Orthorhombic InCuO from first principles

The starting structure is that of Cu2O (Pn-3m), with 1/2 of the Cu replaced by In in one ordered arrangement.

We optimised the atoms and lattice with plane-wave rev-vdW-DF2 in VASP, keeping the symmetry.

Computing times, on virtual CPUs of a shared server
Method | k-points | One run
rev-vdW-DF2 (VASP) | 5×9×4 | 2.6 min on 6 CPUs
r2SCAN+rVV10 (VASP) | 5×9×4 | 8.8 min on 16 CPUs
One run is the wall time to compute the 12-atom cell from scratch, at fixed geometry with those k-points, plus any analysis of its bands, orbitals and charges, which differs between methods.

A machine-learned potential finds that this structure, once disturbed, distorts and gains at least 54 meV per atom. The density of states is a broadened average over interpolated bands, and can be 20% or more from the value at the Fermi level itself.

The crystal is orthorhombic (Pma2). Its primitive cell in extended XYZ format, in Å:
12
Lattice="6.4885 0 0 0 3.7725 0 0 0 8.641" pbc="T T T"
O 1.622 0.96 8.333
O 4.866 2.812 8.333
O 4.866 1.224 5.359
O 1.622 2.549 5.359
Cu 1.622 3.634 6.825
Cu 0 1.886 8.233
Cu 3.244 1.886 8.233
Cu 4.866 0.139 6.825
In 1.622 3.605 1.705
In 4.866 0.167 1.705
In 3.244 1.886 4.108
In 0 1.886 4.108

Property | rev-vdW-DF2
Formation energy (eV/atom) | −0.567
Volume per atom (Å³) | 17.63
Density of states within 0.4 eV of E_F (states/eV per atom) | 0.17

It has no band gap in rev-vdW-DF2.